Relaxed structures: Rh2In2Sn

Films of Rh2In2Sn were cut with (100) or (101) faces. Each has the bulk's composition, and bare surfaces. Indices refer to the conventional cell of the ordered crystal (P4/mbm). The in-plane lattice was held at the bulk's, and all atoms relaxed.

Rh2In2Sn (P4/mbm), relaxed in PBEsol:
{"group": "P4/mbm", "cell": {"a": 7.058, "c": 3.672}, "sites": [["In", "4h", 0.1497, 0.3503, 0.5], ["Rh", "4g", 0.15, 0.65, 0], ["Sn", "2a", 0, 0, 0]]}

The (100) surface of Rh2In2Sn (P4/mbm), 10.6 Å film, relaxed in r2SCAN:
15
Lattice="7.03 0 0 0 3.7776 0 0 0 22.1746" pbc="T T F"
In 2.561 1.889 6.552
Rh 4.51 0 6.985
Sn 0.037 0 7.251
Rh 2.281 0 8.706
In 4.541 1.889 8.809
Rh 6.072 0 9.952
In 1.01 1.889 10.041
Sn 3.515 0 11.087
In 6.02 1.889 12.133
Rh 0.958 0 12.223
In 2.489 1.889 13.365
Rh 4.749 0 13.469
Sn 6.993 0 14.924
Rh 2.52 0 15.19
In 4.469 1.889 15.623

The (100) surface of Rh2In2Sn (P4/mbm), 10.6 Å film, relaxed in PBEsol:
15
Lattice="7.0577 0 0 0 3.6716 0 0 0 22.1746" pbc="T T F"
In 2.629 1.836 6.488
Rh 4.597 0 6.853
Sn 0.057 0 7.345
Rh 2.396 0 8.639
In 4.596 1.836 8.746
Rh 6.032 0 10.032
In 1.016 1.836 10.003
Sn 3.529 0 11.087
Rh 1.026 0 12.142
In 6.042 1.836 12.172
In 2.461 1.836 13.428
Rh 4.661 0 13.536
Sn 7.001 0 14.83
Rh 2.461 0 15.322
In 4.429 1.836 15.686

The (101) surface of Rh2In2Sn (P4/mbm), 11.4 Å film, relaxed in r2SCAN:
35
Lattice="7.03 0 0 0 7.98 0 0 0 23.7489" pbc="T T F"
In 1.076 1.406 6.275
Sn 6.971 6.589 6.716
Rh 4.705 5.505 6.874
In 6.102 3.315 7.117
Rh 2.322 7.228 7.562
In 2.373 4.54 7.913
Rh 5.935 0.715 8.148
Sn 3.458 1.545 8.168
Rh 1.056 2.441 9.134
In 4.531 6.586 9.176
Rh 4.584 3.638 9.406
In 0.959 7.684 9.758
Sn 6.973 4.618 10.123
Rh 2.434 5.542 10.64
In 5.888 1.614 10.743
In 2.564 2.814 11.338
Rh 5.959 6.694 11.457
Sn 3.515 7.72 11.874
Rh 1.071 0.767 12.292
In 4.466 4.646 12.411
In 1.142 5.847 13.006
Rh 4.596 1.918 13.109
Sn 0.057 2.843 13.626
In 6.071 7.757 13.991
Rh 2.446 3.823 14.343
In 2.499 0.875 14.573
Rh 5.974 5.02 14.615
Sn 3.572 5.916 15.581
Rh 1.095 6.746 15.601
In 4.657 2.921 15.836
Rh 4.708 0.233 16.187
In 0.928 4.146 16.631
Rh 2.325 1.955 16.875
Sn 0.059 0.872 17.033
In 5.954 6.055 17.474

The (101) surface of Rh2In2Sn (P4/mbm), 11.4 Å film, relaxed in PBEsol:
35
Lattice="7.0577 0 0 0 7.9556 0 0 0 23.7489" pbc="T T F"
In 1.071 1.313 6.435
Sn 7.044 6.465 6.842
Rh 4.749 5.437 6.966
In 6.117 3.241 7.233
Rh 2.396 7.123 7.613
In 2.397 4.447 7.944
Rh 5.943 0.65 8.197
Sn 3.464 1.478 8.303
Rh 1.055 2.398 9.2
In 4.55 6.525 9.247
Rh 4.573 3.619 9.498
In 0.961 7.631 9.76
Sn 6.988 4.593 10.151
Rh 2.426 5.509 10.631
In 5.906 1.589 10.76
In 2.551 2.809 11.392
Rh 6.002 6.702 11.485
Sn 3.529 7.697 11.874
Rh 1.056 0.736 12.264
In 4.506 4.629 12.357
In 1.152 5.849 12.989
Rh 4.632 1.929 13.118
Sn 0.07 2.845 13.598
In 6.097 7.762 13.989
Rh 2.485 3.819 14.251
In 2.508 0.913 14.502
Rh 6.002 5.04 14.549
Sn 3.593 5.96 15.446
Rh 1.115 6.788 15.552
In 4.66 2.991 15.805
Rh 4.662 0.315 16.136
In 0.941 4.197 16.516
Rh 2.309 2.001 16.783
Sn 0.013 0.973 16.907
In 5.986 6.125 17.314
